WZrPt2Si2 (Pmn21)

WZrPt2Si2 was built from HfZrPt2Si2 (Pmn21; itself made from HfPtSi by substitution) by replacing Hf by W.

Structure relaxed by PBE in the program VASP. Relaxed separately: the machine-learned potential PET-OMAD-S.

Computing times, on virtual CPUs of a shared server
Method | k-points | One run
PBE (VASP) | 8×5×4 | 2.8 min on 4 CPUs
PET-OMAD-S | n/a | under 1 s on 1 CPU
One run is the wall time to compute the 12-atom cell from scratch, at fixed geometry with those k-points, plus any analysis of its bands, orbitals and charges, which differs between methods.

The density of states is a broadened average over interpolated bands, and can be 20% or more from the value at the Fermi level itself.

{"space_group": "Pmn21 (No. 31)", "abc_angstrom": [3.887, 6.45, 7.452], "angles": [90, 90, 90], "sites": [["Si", "2a", 0, 0.5049, 0.3726], ["Si", "2a", 0, 0.0257, 0.1226], ["Zr", "2a", 0, 0.2732, 0.6714], ["W", "2a", 0, 0.7807, 0.8371], ["Pt", "2a", 0, 0.8993, 0.4319], ["Pt", "2a", 0, 0.4024, 0.0645]]}

Property | PBE | PET-OMAD-S
Formation energy (eV/atom) | −0.716 | −0.778
Volume per atom (Å³) | 15.57 | 15.10
Bulk modulus (GPa) | n/a | 212
Density of states within 0.4 eV of E_F (states/eV per atom) | 0.53 | n/a

It has no band gap in PBE, and the states at the Fermi level are mainly W d and Pt d.

At 0 K, PET-OMAD-S finds no imaginary vibration in a supercell of 48 atoms.